Relaxed structures: Sc3Ru2Pt

The outermost plane of Ru on both faces of a (101) film of Sc3Ru2Pt was replaced by Fe, Co or Rh. The film has 24 atoms in its cell. They relaxed, at the in-plane lattice that an earlier step gave it.

A (101) film of Sc3Ru2Pt, about 12 Å thick ({310} on the underlying cubic axes), relaxed in PBEsol:
24
Lattice="10.0293 0 0 0 3.2042 0 0 0 24.1421" pbc="T T F"
Sc 5.976 0 6.656
Ru 1.141 1.602 6.812
Sc 9.139 0 7.48
Pt 4.026 1.602 7.52
Ru 6.968 1.602 8.409
Sc 1.954 0 8.555
Ru 9.959 1.602 9.525
Sc 5.01 0 9.584
Sc 7.941 0 10.521
Pt 2.938 1.602 10.625
Sc 0.806 0 11.517
Ru 5.942 1.602 11.56
Sc 4.029 0 12.625
Ru 8.923 1.602 12.582
Pt 1.897 1.602 13.517
Sc 6.924 0 13.621
Sc 9.855 0 14.558
Ru 4.906 1.602 14.617
Sc 2.881 0 15.587
Ru 7.897 1.602 15.733
Pt 0.809 1.602 16.622
Sc 5.726 0 16.662
Ru 3.695 1.602 17.33
Sc 8.889 0 17.486

A (101) film of Sc3Ru2Pt, about 12 Å thick ({310} on the underlying cubic axes), relaxed in r2SCAN:
24
Lattice="10.0293 0 0 0 3.2042 0 0 0 24.1421" pbc="T T F"
Sc 5.963 0 6.576
Ru 1.139 1.602 6.725
Sc 9.124 0 7.431
Pt 4.011 1.602 7.442
Ru 6.959 1.602 8.349
Sc 1.937 0 8.502
Sc 5.005 0 9.537
Ru 9.959 1.602 9.497
Sc 7.936 0 10.501
Pt 2.934 1.602 10.596
Sc 0.807 0 11.52
Ru 5.936 1.602 11.547
Sc 4.028 0 12.623
Ru 8.928 1.602 12.595
Pt 1.901 1.602 13.546
Sc 6.928 0 13.642
Sc 9.86 0 14.605
Ru 4.906 1.602 14.645
Sc 2.898 0 15.64
Ru 7.905 1.602 15.793
Sc 5.74 0 16.711
Pt 0.824 1.602 16.7
Ru 3.696 1.602 17.417
Sc 8.902 0 17.566

A (101) film of Sc3Ru2Pt, about 12 Å thick ({310} on the underlying cubic axes), with Fe for the outermost Ru, spin-polarized, relaxed in PBEsol:
24
Lattice="10.0293 0 0 0 3.2042 0 0 0 23.8294" pbc="T T F"
Sc 5.936 0 6.453
Fe 1.447 1.602 6.491
Pt 3.982 1.602 7.323
Sc 9.073 0 7.378
Ru 6.968 1.602 8.228
Sc 1.957 0 8.458
Ru 9.958 1.602 9.316
Sc 5.007 0 9.389
Sc 7.925 0 10.369
Pt 2.93 1.602 10.466
Sc 0.794 0 11.383
Ru 5.941 1.602 11.4
Sc 4.042 0 12.447
Ru 8.923 1.602 12.429
Pt 1.905 1.602 13.363
Sc 6.939 0 13.46
Sc 9.858 0 14.441
Ru 4.906 1.602 14.514
Sc 2.878 0 15.371
Ru 7.897 1.602 15.601
Sc 5.792 0 16.452
Pt 0.854 1.602 16.507
Fe 3.389 1.602 17.338
Sc 8.929 0 17.377

A (101) film of Sc3Ru2Pt, about 12 Å thick ({310} on the underlying cubic axes), with Fe for the outermost Ru, spin-polarized, relaxed in r2SCAN:
24
Lattice="10.0293 0 0 0 3.2042 0 0 0 23.8294" pbc="T T F"
Fe 1.497 1.602 6.257
Sc 5.928 0 6.375
Sc 9.055 0 7.324
Pt 3.976 1.602 7.272
Ru 6.97 1.602 8.167
Sc 1.93 0 8.384
Ru 9.962 1.602 9.299
Sc 5.007 0 9.351
Sc 7.928 0 10.354
Pt 2.924 1.602 10.418
Sc 0.806 0 11.387
Ru 5.937 1.602 11.382
Sc 4.03 0 12.443
Ru 8.927 1.602 12.447
Pt 1.911 1.602 13.411
Sc 6.937 0 13.475
Sc 9.858 0 14.478
Ru 4.902 1.602 14.53
Sc 2.905 0 15.446
Ru 7.895 1.602 15.662
Sc 5.809 0 16.506
Pt 0.859 1.602 16.558
Sc 8.936 0 17.455
Fe 3.338 1.602 17.572

A (101) film of Sc3Ru2Pt, about 12 Å thick ({310} on the underlying cubic axes), with Co for the outermost Ru, spin-polarized, relaxed in PBEsol:
24
Lattice="10.0293 0 0 0 3.2042 0 0 0 23.8294" pbc="T T F"
Sc 5.961 0 6.487
Co 1.239 1.602 6.753
Pt 4 1.602 7.349
Sc 9.125 0 7.364
Ru 6.977 1.602 8.243
Sc 1.962 0 8.419
Ru 9.958 1.602 9.345
Sc 5.009 0 9.411
Sc 7.934 0 10.369
Pt 2.935 1.602 10.465
Sc 0.803 0 11.371
Ru 5.942 1.602 11.401
Ru 8.923 1.602 12.428
Sc 4.033 0 12.459
Pt 1.9 1.602 13.365
Sc 6.93 0 13.46
Sc 9.856 0 14.418
Ru 4.907 1.602 14.485
Sc 2.874 0 15.41
Ru 7.887 1.602 15.587
Sc 5.74 0 16.465
Pt 0.835 1.602 16.48
Co 3.597 1.602 17.076
Sc 8.904 0 17.342

A (101) film of Sc3Ru2Pt, about 12 Å thick ({310} on the underlying cubic axes), with Co for the outermost Ru, spin-polarized, relaxed in r2SCAN (doubtful):
24
Lattice="10.0293 0 0 0 3.2042 0 0 0 23.8294" pbc="T T F"
Sc 5.929 0 6.385
Co 1.392 1.602 6.434
Sc 9.064 0 7.338
Pt 3.981 1.602 7.285
Ru 6.973 1.602 8.17
Sc 1.931 0 8.368
Ru 9.956 1.602 9.308
Sc 5.002 0 9.35
Sc 7.925 0 10.355
Pt 2.922 1.602 10.42
Sc 0.807 0 11.383
Ru 5.932 1.602 11.383
Sc 4.029 0 12.446
Ru 8.932 1.602 12.446
Pt 1.914 1.602 13.409
Sc 6.94 0 13.474
Sc 9.863 0 14.479
Ru 4.909 1.602 14.522
Sc 2.904 0 15.462
Ru 7.892 1.602 15.659
Sc 5.801 0 16.492
Pt 0.854 1.602 16.544
Sc 8.936 0 17.444
Co 3.443 1.602 17.396

A (101) film of Sc3Ru2Pt, about 12 Å thick ({310} on the underlying cubic axes), with Rh for the outermost Ru, relaxed in PBEsol:
24
Lattice="10.0293 0 0 0 3.2042 0 0 0 23.8294" pbc="T T F"
Sc 5.974 0 6.496
Rh 1.118 1.602 6.644
Sc 9.101 0 7.342
Pt 4.044 1.602 7.375
Ru 6.982 1.602 8.262
Sc 1.963 0 8.399
Sc 5.02 0 9.435
Ru 9.965 1.602 9.36
Sc 7.947 0 10.373
Pt 2.932 1.602 10.454
Sc 0.816 0 11.368
Ru 5.941 1.602 11.409
Ru 8.924 1.602 12.42
Sc 4.02 0 12.462
Pt 1.903 1.602 13.376
Sc 6.918 0 13.456
Sc 9.845 0 14.394
Ru 4.899 1.602 14.469
Sc 2.872 0 15.43
Ru 7.882 1.602 15.568
Sc 5.763 0 16.487
Pt 0.791 1.602 16.454
Rh 3.718 1.602 17.185
Sc 8.89 0 17.333

A (101) film of Sc3Ru2Pt, about 12 Å thick ({310} on the underlying cubic axes), with Rh for the outermost Ru, relaxed in r2SCAN:
24
Lattice="10.0293 0 0 0 3.2042 0 0 0 23.8294" pbc="T T F"
Sc 5.955 0 6.41
Rh 1.112 1.602 6.563
Sc 9.082 0 7.292
Pt 4.032 1.602 7.296
Ru 6.975 1.602 8.2
Sc 1.952 0 8.355
Ru 9.97 1.602 9.33
Sc 5.016 0 9.39
Sc 7.943 0 10.354
Pt 2.93 1.602 10.425
Sc 0.818 0 11.37
Ru 5.938 1.602 11.396
Ru 8.927 1.602 12.433
Sc 4.017 0 12.46
Pt 1.905 1.602 13.404
Sc 6.921 0 13.475
Sc 9.848 0 14.44
Ru 4.895 1.602 14.5
Sc 2.883 0 15.474
Ru 7.89 1.602 15.629
Sc 5.782 0 16.537
Pt 0.803 1.602 16.534
Rh 3.723 1.602 17.266
Sc 8.91 0 17.42
